Relaxed structures: Al2PAs

Films of Al2PAs with (11-20) faces were cut to different thicknesses. Each has the bulk's composition, and bare surfaces. Indices refer to the conventional cell of the ordered crystal (R3m). On the cubic axes of the simpler crystal in which P and As aren't told apart, (11-20) is of the type {110}. The in-plane lattice was held at the bulk's, and all atoms relaxed.

The (11-20) surface of Al2PAs (R3m), 4.0 Å film, relaxed in PBE (GPAW):
8
Lattice="6.8871 -0.0002 0 -2.2939 6.4913 0 0 0 14.9857" pbc="T T F"
As 0.962 4.193 6.204
P 5.548 0.943 6.389
Al -0.97 3.095 7.246
Al 1.351 6.375 7.256
Al 2.498 3.129 7.73
Al -2.117 6.341 7.74
P 4.401 4.188 8.597
As 2.109 0.947 8.782

The (11-20) surface of Al2PAs (R3m), 6.0 Å film, relaxed in PBE (GPAW):
12
Lattice="6.8871 -0.0002 0 -2.2939 6.4913 0 0 0 16.9715" pbc="T T F"
As 1.17 4.031 6.223
P 5.732 0.826 6.365
Al -0.995 3.103 6.912
Al 1.356 6.379 6.863
Al 6.643 0.115 8.486
As 2.119 0.931 8.486
Al 2.13 3.426 8.486
P 4.437 4.173 8.486
Al -0.995 3.103 10.059
Al 1.356 6.379 10.108
P 5.732 0.826 10.606
As 1.17 4.031 10.749

The (11-20) surface of Al2PAs (R3m), 7.9 Å film, relaxed in PBE (GPAW):
16
Lattice="6.8871 -0.0002 0 -2.2939 6.4913 0 0 0 18.9572" pbc="T T F"
As 1.166 4.034 6.167
P 5.736 0.823 6.389
Al -0.927 3.076 7.023
Al 1.399 6.33 6.972
Al 2.216 3.362 8.316
Al 6.717 0.062 8.407
P 4.481 4.138 8.523
As 2.176 0.894 8.556
P 5.628 0.892 10.434
As 1.029 4.14 10.401
Al 5.57 3.307 10.55
Al 3.363 0.116 10.641
Al -2.074 6.322 11.934
Al 2.546 3.085 11.986
P 4.589 4.069 12.568
As 2.312 0.788 12.79

The (11-20) surface of Al2PAs (R3m), 9.9 Å film, relaxed in PBE (GPAW):
20
Lattice="6.8871 -0.0002 0 -2.2939 6.4913 0 0 0 20.943" pbc="T T F"
As 1.199 4.004 6.193
P 5.771 0.805 6.402
Al 1.425 6.316 6.928
Al -0.908 3.06 7.016
Al 6.731 0.055 8.444
Al 2.226 3.352 8.369
As 2.181 0.887 8.47
P 4.492 4.133 8.507
Al 3.405 0.086 10.471
P 5.674 0.861 10.471
Al 5.602 3.284 10.471
As 1.085 4.097 10.471
P 4.492 4.133 12.436
Al 6.731 0.055 12.499
As 2.181 0.887 12.473
Al 2.226 3.352 12.574
Al -0.908 3.06 13.927
Al 1.425 6.316 14.015
P 5.771 0.805 14.541
As 1.199 4.004 14.75

The (11-20) surface of Al2PAs (R3m), 9.9 Å film, relaxed in LDA (VASP):
20
Lattice="6.789 -0.0007 0 -2.2617 6.4001 0 0 0 20.943" pbc="T T F"
As 1.185 3.944 6.259
P 5.694 0.79 6.45
Al 1.403 6.227 6.975
Al -0.895 3.018 7.059
Al 2.19 3.304 8.403
Al 6.637 0.056 8.472
As 2.148 0.875 8.499
P 4.425 4.077 8.534
Al 3.352 0.083 10.471
P 5.593 0.849 10.471
Al 5.524 3.24 10.471
As 1.068 4.039 10.471
As 2.148 0.875 12.444
P 4.425 4.077 12.409
Al 6.637 0.056 12.471
Al 2.19 3.304 12.54
Al -0.895 3.018 13.884
Al 1.403 6.227 13.968
P 5.694 0.79 14.493
As 1.185 3.944 14.684
